Monoclinic Hf2WS3Te3 from first principles

Hf2WS3Te3 was modelled from Hf2MoS3Te3 (Cm; itself made from HfSTe by substitution) by replacing Mo by W.

How was it computed?
Structure relaxed by rev-vdW-DF2 in the program VASP.

Computing times, on virtual CPUs of a shared server
Method | k-points | One run
rev-vdW-DF2 (VASP) | 9×5×9 | 2.1 min on 12 CPUs
One run is the wall time to compute the 9-atom cell from scratch, at fixed geometry with those k-points, plus any analysis of its bands, orbitals and charges, which differs between methods.

A machine-learned potential finds that this structure, once disturbed, distorts and gains at least 33 meV per atom. The density of states is a broadened average over interpolated bands, and can be 20% or more from the value at the Fermi level itself. The formation energy's elemental references include the S8 molecule.

What does the calculation predict?
Property | rev-vdW-DF2
Formation energy (eV/atom) | −0.884
Volume per atom (Å³) | 23.75
Density of states at E_F (states/eV per atom) | 0.55

It has no band gap in rev-vdW-DF2. Local-orbital vdW-DF in the program SIESTA disagrees on the volume per atom, giving 26.72 Å³.

Where are the atoms?
Monoclinic, Cm (No. 8), with a = 18.694 Å, b = 3.588 Å, c = 6.374 Å, β = 90.3°
S 2a (0.5489, 0, 0.743), 2a (0.2219, 0, 0.758), 2a (0.8965, 0, 0.758)
W 2a (0.4437, 0, 0.984)
Te 2a (0.9980, 0, 0.278), 2a (0.6667, 0, 0.270), 2a (0.3358, 0, 0.283)
Hf 2a (0.1034, 0, 0.962), 2a (0.7850, 0, 0.964)